Relaxed structures: GeBiSbTe4

In a sheet of GeBiSbTe4, one Bi atom in 4 was replaced by Sn or Pb. All runs used one cell of 28 atoms, in which the atoms and the in-plane lattice relaxed.

A sheet of GeBiSbTe4, relaxed in r2SCAN (VASP):
28
Lattice="0 -8.615 0 7.4686 4.3075 0 0 0 23.9476" pbc="T T F"
Te 7.4 -4.307 6.534
Te 3.806 -2.154 6.496
Te 7.4 0 6.534
Te 3.806 2.154 6.496
Bi 2.501 -4.307 8.233
Sb 6.208 -2.154 8.22
Bi 2.501 0 8.233
Sb 6.208 2.154 8.22
Te 1.235 -6.461 10.303
Te 4.989 -4.307 10.29
Te 1.235 -2.154 10.303
Te 4.989 0 10.29
Ge 0 -4.307 11.974
Ge 3.734 -2.154 11.974
Ge 0 0 11.974
Ge 3.734 2.154 11.974
Te 6.233 -2.154 13.645
Te 6.233 2.154 13.645
Te 2.479 -4.307 13.658
Te 2.479 0 13.658
Sb 1.261 -6.461 15.727
Bi 4.967 -4.307 15.715
Sb 1.261 -2.154 15.727
Bi 4.967 0 15.715
Te 0.068 -4.307 17.413
Te 0.068 0 17.413
Te 3.663 -6.461 17.452
Te 3.663 -2.154 17.452

A sheet of GeBiSbTe4, relaxed in PBEsol (VASP):
28
Lattice="0 -8.5057 0 7.3739 4.2529 0 0 0 23.9476" pbc="T T F"
Te 3.77 -2.126 6.528
Te 3.77 2.126 6.528
Te 7.297 -4.253 6.578
Te 7.297 0 6.578
Bi 2.468 -4.253 8.258
Sb 6.134 -2.126 8.29
Bi 2.468 0 8.258
Sb 6.134 2.126 8.29
Te 1.218 -6.379 10.321
Te 4.927 -4.253 10.314
Te 1.218 -2.126 10.321
Te 4.927 0 10.314
Ge 0 -4.253 11.974
Ge 3.687 -2.126 11.974
Ge 0 0 11.974
Ge 3.687 2.126 11.974
Te 2.447 -4.253 13.633
Te 6.155 -2.126 13.626
Te 2.447 0 13.633
Te 6.155 2.126 13.626
Sb 1.24 -6.379 15.658
Bi 4.906 -4.253 15.689
Sb 1.24 -2.126 15.658
Bi 4.906 0 15.689
Te 3.604 -6.379 17.419
Te 0.077 -4.253 17.369
Te 3.604 -2.126 17.419
Te 0.077 0 17.369

Sn substituting for Bi in a sheet of GeBiSbTe4, 1 in 4, relaxed in r2SCAN (VASP):
28
Lattice="0 -8.581 0 7.4608 4.2905 0 0 0 23.9476" pbc="T T F"
Te 7.395 0 6.517
Te 7.445 -4.291 6.575
Te 3.773 -2.087 6.552
Te 3.773 2.087 6.552
Bi 2.519 -4.291 8.243
Sb 6.214 -2.14 8.193
Sb 6.214 2.14 8.193
Sn 2.504 0 8.289
Te 1.226 -6.445 10.296
Te 4.971 -4.291 10.292
Te 1.226 -2.136 10.296
Te 4.969 0 10.269
Ge 3.758 -2.153 11.928
Ge 3.758 2.153 11.928
Ge 0.041 -4.291 11.958
Ge 0.048 0 12.006
Te 6.205 -2.146 13.64
Te 6.205 2.146 13.64
Te 2.471 -4.291 13.651
Te 2.455 0 13.671
Sb 1.261 -6.445 15.701
Bi 4.961 -4.291 15.709
Sb 1.261 -2.136 15.701
Bi 4.973 0 15.739
Te 0.046 -4.291 17.41
Te 0.055 0 17.409
Te 3.631 -6.435 17.455
Te 3.631 -2.146 17.455

Sn substituting for Bi in a sheet of GeBiSbTe4, 1 in 4, relaxed in PBEsol (VASP):
28
Lattice="0 -8.4743 0 7.3589 4.2372 0 0 0 23.9476" pbc="T T F"
Te 7.35 -4.237 6.621
Te 3.735 -2.055 6.583
Te 7.288 0 6.561
Te 3.735 2.055 6.583
Bi 2.47 -4.237 8.248
Sb 6.131 -2.119 8.272
Sn 2.463 0 8.316
Sb 6.131 2.119 8.272
Te 1.216 -6.365 10.309
Te 4.915 -4.237 10.311
Te 1.216 -2.109 10.309
Te 4.911 0 10.292
Ge 0.017 -4.237 11.96
Ge 3.693 -2.115 11.954
Ge 0.01 0 11.961
Ge 3.693 2.115 11.954
Te 2.444 -4.237 13.63
Te 6.132 -2.12 13.622
Te 2.431 0 13.636
Te 6.132 2.12 13.622
Sb 1.237 -6.36 15.645
Sb 1.237 -2.114 15.645
Bi 4.892 -4.237 15.686
Bi 4.89 0 15.69
Te 3.583 -6.356 17.425
Te 0.06 -4.237 17.362
Te 3.583 -2.118 17.425
Te 0.072 0 17.371

Pb substituting for Bi in a sheet of GeBiSbTe4, 1 in 4, relaxed in r2SCAN (VASP):
28
Lattice="0 -8.5793 0 7.5001 4.2896 0 0 0 23.9476" pbc="T T F"
Te 7.405 -4.29 6.482
Te 3.858 -2.167 6.494
Te 7.463 0 6.515
Te 3.858 2.167 6.494
Sb 6.24 -2.159 8.141
Sb 6.24 2.159 8.141
Pb 2.488 0 8.229
Bi 2.553 -4.29 8.255
Te 5.016 -4.29 10.301
Te 5.048 0 10.331
Te 1.247 -6.4 10.36
Te 1.247 -2.179 10.36
Ge 3.752 -6.424 11.909
Ge 0.004 -4.29 11.919
Ge 3.752 -2.155 11.909
Ge 0.031 0 12.084
Te 2.496 -4.29 13.695
Te 6.249 -2.157 13.683
Te 2.48 0 13.695
Te 6.249 2.157 13.683
Sb 1.247 -6.442 15.684
Bi 4.972 -4.29 15.712
Sb 1.247 -2.137 15.684
Bi 4.981 0 15.772
Te 0.054 -4.29 17.412
Te 0.058 0 17.406
Te 3.632 -6.433 17.458
Te 3.632 -2.146 17.458

Pb substituting for Bi in a sheet of GeBiSbTe4, 1 in 4, relaxed in PBEsol (VASP):
28
Lattice="0 -8.48 0 7.3879 4.24 0 0 0 23.9476" pbc="T T F"
Te 3.816 -2.139 6.533
Te 3.816 2.139 6.533
Te 7.273 -4.24 6.553
Te 7.332 0 6.573
Pb 2.453 0 8.243
Bi 2.501 -4.24 8.251
Sb 6.157 -2.132 8.262
Sb 6.157 2.132 8.262
Te 4.946 -4.24 10.319
Te 4.961 0 10.329
Te 1.216 -6.334 10.353
Te 1.216 -2.146 10.353
Ge 3.702 -2.119 11.956
Ge 0.015 0 11.98
Ge 7.38 0 11.955
Ge 3.702 2.119 11.956
Te 6.154 -2.13 13.647
Te 6.154 2.13 13.647
Te 2.457 -4.24 13.656
Te 2.449 0 13.652
Sb 1.232 -6.366 15.642
Sb 1.232 -2.114 15.642
Bi 4.902 -4.24 15.689
Bi 4.908 0 15.696
Te 3.584 -6.362 17.424
Te 0.064 -4.24 17.364
Te 3.584 -2.118 17.424
Te 0.067 0 17.372
